Trigonal AgZn3SbO6 from first principles

AgZn3SbO6 was built from CuZn3SbO6 (R-3c; itself made from AgHg3SbO6 by substitution) by replacing Cu by Ag.

Method
VASP relaxed the cell in PBEsol, with PBE PAW potentials (O, Zn, Ag, Sb), a 520 eV cutoff, Gaussian smearing of 0.1 eV. That geometry also served for r2SCAN (VASP). A copy was also relaxed with the machine-learned potential MACE-MPA-0.

Computing times, on virtual CPUs of a shared server
Method | k-points | One run
PBEsol (VASP) | 5×5×5 | 3.3 min on 4 CPUs
r2SCAN (VASP) | 5×5×5 | 4.8 min on 12 CPUs
MACE-MPA-0 | n/a | under 1 s on 1 CPU
One run is the wall time to compute the 22-atom cell from scratch, at fixed geometry with those k-points, plus any analysis of its bands, orbitals and charges, which differs between methods.

A machine-learned potential finds that this structure, once disturbed, distorts and gains at least 68 meV per atom.

Structure
The crystal is trigonal, R-3c (No. 167, hexagonal axes), with a = 8.904 Å, c = 11.874 Å. Its sites are O 36f (0.2122, 0.1218, 0.0959); Ag 6a (0, 0, 1/4); Zn 18e (0, 0.7043, 1/4); Sb 6b (0, 0, 0).

Properties
Property | Method and value
Band gap (eV) | PBEsol gives 0.41, r2SCAN gives 0.89
Formation energy (eV/atom) | PBEsol gives −1.129, MACE-MPA-0 gives −1.213
Volume per atom (Å³) | PBEsol gives 12.35, MACE-MPA-0 gives 12.98
Harmonic-mean electron mass (m_e) | PBEsol gives 0.254
Harmonic-mean hole mass (m_e) | PBEsol gives 1.96

In PBEsol the gap is direct; the valence edge is mainly O p and Ag d.

Stability
At 0 K, MACE-MPA-0 finds it unstable, with imaginary vibration at the zone centre (down to 87i cm⁻¹).